Relaxed structures: K2BrI

In K2BrI, one I atom in 8 was replaced by Se or Te. All runs used one cell of 32 atoms, in which the atoms and the lattice relaxed.

Se substituting for I in K2BrI (P4/mmm), 1 in 8, spin-polarized, relaxed in PBE (VASP):
{"group": "I4/mmm", "cell": {"a": 11.776, "c": 16.83}, "sites": [["Br", "4d", 0, 0.5, 0.25], ["Br", "4e", 0, 0, 0.2527], ["Br", "8f", 0.25, 0.25, 0.25], ["I", "2b", 0, 0, 0.5], ["I", "4c", 0, 0.5, 0], ["I", "8h", 0.2458, 0.2458, 0], ["K", "16n", 0, 0.2424, 0.1295], ["K", "16n", 0, 0.2535, 0.3674], ["Se", "2a", 0, 0, 0]]}

Te substituting for I in K2BrI (P4/mmm), 1 in 8, spin-polarized, relaxed in PBE (VASP):
{"group": "I4/mmm", "cell": {"a": 11.82, "c": 16.915}, "sites": [["Br", "4d", 0, 0.5, 0.25], ["Br", "4e", 0, 0, 0.2558], ["Br", "8f", 0.25, 0.25, 0.25], ["I", "2b", 0, 0, 0.5], ["I", "4c", 0, 0.5, 0], ["I", "8h", 0.2473, 0.2473, 0], ["K", "16n", 0, 0.2477, 0.1324], ["K", "16n", 0, 0.2513, 0.3689], ["Te", "2a", 0, 0, 0]]}
